Relaxed structures: HfCo3Al2

One point defect at a time was put into HfCo3Al2: Hf-on-Al antisite (next to 3 Al, 8 Co and 3 Hf); Co vacancy (next to 4 Al and 4 Hf); Hf vacancy. The perfect cell has 36 atoms. Its lattice was held, and the atoms relaxed.

HfCo3Al2 (P-3m1), spin-polarized, relaxed in r2SCAN:
{"group": "P-3m1", "cell": {"a": 4.166, "c": 10.246}, "sites": [["Al", "1a", 0, 0, 0], ["Al", "1b", 0, 0, 0.5], ["Al", "2d", "1/3", "2/3", 0.6596], ["Co", "2c", 0, 0, 0.2633], ["Co", "2d", "1/3", "2/3", 0.4226], ["Co", "2d", "1/3", "2/3", 0.9143], ["Hf", "2d", "1/3", "2/3", 0.171]]}

A neutral Hf-on-Al antisite (next to 3 Al, 8 Co and 3 Hf) in HfCo3Al2 (P-3m1), 36-atom cell, spin-polarized, relaxed in r2SCAN:
{"group": "P31m", "cell": {"a": 7.216, "c": 10.246}, "sites": [["Al", "2b", "1/3", "2/3", 0.659], ["Al", "3c", 0, 0.3336, 0.3405], ["Al", "3c", 0, 0.6623, 0.4968], ["Al", "3c", 0, 0.6678, 0.0018], ["Co", "1a", 0, 0, 0.4135], ["Co", "1a", 0, 0, 0.9138], ["Co", "2b", "1/3", "2/3", 0.4209], ["Co", "2b", "1/3", "2/3", 0.9174], ["Co", "3c", 0, 0.3343, 0.0866], ["Co", "3c", 0, 0.3383, 0.5781], ["Co", "3c", 0, 0.6662, 0.7416], ["Co", "3c", 0, 0.6677, 0.2591], ["Hf", "1a", 0, 0, 0.1685], ["Hf", "1a", 0, 0, 0.6527], ["Hf", "2b", "1/3", "2/3", 0.1716], ["Hf", "3c", 0, 0.3383, 0.8334]]}

A neutral Hf-on-Al antisite (next to 3 Al, 8 Co and 3 Hf) in HfCo3Al2 (P-3m1), 36-atom cell, spin-polarized, relaxed in PBEsol:
{"group": "P31m", "cell": {"a": 7.178, "c": 10.178}, "sites": [["Al", "2b", "1/3", "2/3", 0.3399], ["Al", "3c", 0, 0.3337, 0.6602], ["Al", "3c", 0, 0.663, 0.503], ["Al", "3c", 0, 0.6678, 0.9983], ["Co", "1a", 0, 0, 0.0867], ["Co", "1a", 0, 0, 0.5868], ["Co", "2b", "1/3", "2/3", 0.0819], ["Co", "2b", "1/3", "2/3", 0.5787], ["Co", "3c", 0, 0.3342, 0.9142], ["Co", "3c", 0, 0.3389, 0.4217], ["Co", "3c", 0, 0.6669, 0.2574], ["Co", "3c", 0, 0.6679, 0.7418], ["Hf", "1a", 0, 0, 0.3471], ["Hf", "1a", 0, 0, 0.8321], ["Hf", "2b", "1/3", "2/3", 0.8284], ["Hf", "3c", 0, 0.3382, 0.1666]]}

A neutral Co vacancy (next to 4 Al and 4 Hf) in HfCo3Al2 (P-3m1), 36-atom cell, spin-polarized, relaxed in r2SCAN (doubtful):
{"group": "P31m", "cell": {"a": 7.216, "c": 10.246}, "sites": [["Al", "1a", 0, 0, 0.653], ["Al", "2b", "1/3", "2/3", 0.6631], ["Al", "3c", 0, 0.3327, 0.3401], ["Al", "3c", 0, 0.6581, 0.0003], ["Al", "3c", 0, 0.6655, 0.4997], ["Co", "1a", 0, 0, 0.4157], ["Co", "2b", "1/3", "2/3", 0.4244], ["Co", "2b", "1/3", "2/3", 0.912], ["Co", "3c", 0, 0.3311, 0.5792], ["Co", "3c", 0, 0.3367, 0.0881], ["Co", "3c", 0, 0.6566, 0.738], ["Co", "3c", 0, 0.6692, 0.2603], ["Hf", "1a", 0, 0, 0.1543], ["Hf", "2b", "1/3", "2/3", 0.172], ["Hf", "3c", 0, 0.3111, 0.8337]]}

A neutral Co vacancy (next to 4 Al and 4 Hf) in HfCo3Al2 (P-3m1), 36-atom cell, spin-polarized, relaxed in PBEsol:
{"group": "P31m", "cell": {"a": 7.178, "c": 10.178}, "sites": [["Al", "1a", 0, 0, 0.3465], ["Al", "2b", "1/3", "2/3", 0.3373], ["Al", "3c", 0, 0.3321, 0.6601], ["Al", "3c", 0, 0.66, 0], ["Al", "3c", 0, 0.6664, 0.5003], ["Co", "1a", 0, 0, 0.5842], ["Co", "2b", "1/3", "2/3", 0.0864], ["Co", "2b", "1/3", "2/3", 0.5767], ["Co", "3c", 0, 0.3315, 0.4211], ["Co", "3c", 0, 0.3369, 0.9128], ["Co", "3c", 0, 0.655, 0.2599], ["Co", "3c", 0, 0.6691, 0.7409], ["Hf", "1a", 0, 0, 0.8434], ["Hf", "2b", "1/3", "2/3", 0.8279], ["Hf", "3c", 0, 0.3118, 0.1666]]}

A neutral Hf vacancy in HfCo3Al2 (P-3m1), 36-atom cell, spin-polarized, relaxed in r2SCAN (doubtful):
{"group": "P31m", "cell": {"a": 7.216, "c": 10.246}, "sites": [["Al", "1a", 0, 0, 0.6593], ["Al", "2b", "1/3", "2/3", 0.6599], ["Al", "3c", 0, 0.34, 0.3371], ["Al", "3c", 0, 0.6632, 0.499], ["Al", "3c", 0, 0.6665, 0.004], ["Co", "1a", 0, 0, 0.4135], ["Co", "1a", 0, 0, 0.9217], ["Co", "2b", "1/3", "2/3", 0.4215], ["Co", "2b", "1/3", "2/3", 0.9148], ["Co", "3c", 0, 0.3179, 0.0893], ["Co", "3c", 0, 0.3328, 0.5771], ["Co", "3c", 0, 0.6653, 0.7399], ["Co", "3c", 0, 0.6806, 0.2562], ["Hf", "2b", "1/3", "2/3", 0.1696], ["Hf", "3c", 0, 0.3302, 0.8319]]}

A neutral Hf vacancy in HfCo3Al2 (P-3m1), 36-atom cell, spin-polarized, relaxed in PBEsol:
{"group": "P31m", "cell": {"a": 7.178, "c": 10.178}, "sites": [["Al", "1a", 0, 0, 0.3439], ["Al", "2b", "1/3", "2/3", 0.34], ["Al", "3c", 0, 0.3313, 0.664], ["Al", "3c", 0, 0.6664, 0.9945], ["Al", "3c", 0, 0.6676, 0.5027], ["Co", "1a", 0, 0, 0.074], ["Co", "1a", 0, 0, 0.585], ["Co", "2b", "1/3", "2/3", 0.085], ["Co", "2b", "1/3", "2/3", 0.5785], ["Co", "3c", 0, 0.3189, 0.912], ["Co", "3c", 0, 0.3339, 0.4225], ["Co", "3c", 0, 0.6645, 0.2603], ["Co", "3c", 0, 0.6758, 0.7435], ["Hf", "2b", "1/3", "2/3", 0.8295], ["Hf", "3c", 0, 0.3287, 0.1679]]}
